Computed properties of Cd2Zn2STe3 (Pmm2)

This crystal was modelled from Cd2Hg2STe3 (Pmm2; itself made from CdTe by substitution) by replacing Hg by Zn.

Method
Our DFT code relaxed the cell in r2SCAN, with our DFT code's soft PAW datasets, plane waves to 500 eV, Gaussian smearing of 0.02 eV. That geometry also served for the hybrid HSE06 (VASP).

Computing times, on virtual CPUs of a shared AMD EPYC server
Method | k-points | One run
r2SCAN (our DFT code) | 6×6×2 | 95 s on 1 CPU
r2SCAN+SOC (our DFT code) | 6×6×2 | 2.7 min on 2 CPUs
TASK (VASP) | 6×6×2 | not given
HSE06 (VASP) | 4×4×1 | not given
r2SCANh (VASP) | 4×4×1 | not given
One run is the wall time to compute the 8-atom cell from scratch, at fixed geometry with those k-points, plus any analysis of its bands, orbitals and charges, which differs between methods.

Spin-orbit coupling is left out of the properties listed below, though the crystal holds Te. The formation energy's elemental references include the S8 molecule. For the thermal conductivity, force constants were fitted to randomly displaced supercells, with k-meshes of their own, for the phonons' Boltzmann equation with three-phonon, four-phonon and isotope scattering. The crystal is perfect, ordered and at its 0 K volume, and conduction and scattering by electrons are left out. With r2SCAN or PBEsol, half of about 90 measured crystals came within a fifth and nine in ten within a factor of 2, not counting the softest and most anharmonic, for which no value is given. A random alloy can conduct several times less than an ordered one, and tens of times less if its masses differ widely. A learned potential lacks long-range dipole forces, and is typically 10 to 25% from DFT.

Structure
The crystal is orthorhombic (Pmm2). Its primitive cell in extended XYZ format, in Å:
8
Lattice="4.3763 0 0 0 4.3286 0 0 0 12.3359" pbc="T T T"
S 2.188 0 10.665
Cd 0 0 12.039
Cd 0 0 6.263
Te 2.188 0 4.506
Te 0 2.164 8.045
Te 0 2.164 1.492
Zn 2.188 2.164 2.981
Zn 2.188 2.164 9.52

Properties
Band gap (eV): r2SCAN gives 1.16, HSE06 gives 1.58
Formation energy (eV/atom): r2SCAN gives −0.605
Volume per atom (Å³): r2SCAN gives 29.21
Mean lattice thermal conductivity at 300 K (W/(m K)): r2SCAN gives 4.68

In r2SCAN the gap is direct; the valence edge is mainly Te p; the conduction edge is mainly Zn s, Cd s and Te s. LDA in the program GPAW disagrees on the band gap, giving 0.45 eV. PBEsol in our DFT code disagrees on the band gap, giving 0.66 eV.

Stability
At 0 K, r2SCAN finds no imaginary vibration at the zone centre.